Relaxed structures: MgPtSb

In MgPtSb, a fraction x of the Pt atoms was replaced by Au. Every composition used one cell of 12 atoms with 4 of these sites, and the atoms and the lattice relaxed.

MgPtSb (F-43m), relaxed in r2SCAN (VASP):
{"group": "F-43m", "cell": {"a": 6.288}, "sites": [["Mg", "4a", 0, 0, 0], ["Pt", "4d", 0.25, 0.25, 0.75], ["Sb", "4b", 0, 0, 0.5]]}

Mg4Pt3AuSb4 (P-43m), relaxed in PBEsol (VASP):
{"group": "P-43m", "cell": {"a": 6.318}, "sites": [["Au", "1b", 0.5, 0.5, 0.5], ["Mg", "4e", 0.2482, 0.2482, 0.7518], ["Pt", "3d", 0, 0, 0.5], ["Sb", "4e", 0.2442, 0.2442, 0.2442]]}

Mg4Pt3AuSb4 (P-43m), relaxed in LDA (Quantum ESPRESSO):
{"group": "P-43m", "cell": {"a": 6.262}, "sites": [["Au", "1b", 0.5, 0.5, 0.5], ["Mg", "4e", 0.2481, 0.2481, 0.7519], ["Pt", "3d", 0, 0, 0.5], ["Sb", "4e", 0.2445, 0.2445, 0.2445]]}

Mg2PtAuSb2 (P-4m2), relaxed in r2SCAN (VASP):
{"group": "P-4m2", "cell": {"a": 4.495, "c": 6.41}, "sites": [["Au", "1d", 0, 0, 0.5], ["Mg", "2g", 0, 0.5, 0.2435], ["Pt", "1b", 0.5, 0.5, 0], ["Sb", "2g", 0, 0.5, 0.7601]]}

Mg2PtAuSb2 (P-4m2), relaxed in PBEsol (VASP):
{"group": "P-4m2", "cell": {"a": 4.485, "c": 6.389}, "sites": [["Au", "1d", 0, 0, 0.5], ["Mg", "2g", 0, 0.5, 0.2445], ["Pt", "1b", 0.5, 0.5, 0], ["Sb", "2g", 0, 0.5, 0.7603]]}

Mg2PtAuSb2 (P-4m2), relaxed in LDA (Quantum ESPRESSO):
{"group": "P-4m2", "cell": {"a": 4.445, "c": 6.331}, "sites": [["Au", "1d", 0, 0, 0.5], ["Mg", "2g", 0, 0.5, 0.2445], ["Pt", "1b", 0.5, 0.5, 0], ["Sb", "2g", 0, 0.5, 0.7597]]}

Mg4PtAu3Sb4 (P-43m), relaxed in PBEsol (VASP):
{"group": "P-43m", "cell": {"a": 6.398}, "sites": [["Au", "3c", 0, 0.5, 0.5], ["Mg", "4e", 0.2463, 0.2463, 0.2463], ["Pt", "1a", 0, 0, 0], ["Sb", "4e", 0.2454, 0.2454, 0.7546]]}

Mg4PtAu3Sb4 (P-43m), relaxed in LDA (Quantum ESPRESSO):
{"group": "P-43m", "cell": {"a": 6.339}, "sites": [["Au", "3c", 0, 0.5, 0.5], ["Mg", "4e", 0.2464, 0.2464, 0.2464], ["Pt", "1a", 0, 0, 0], ["Sb", "4e", 0.2457, 0.2457, 0.7543]]}
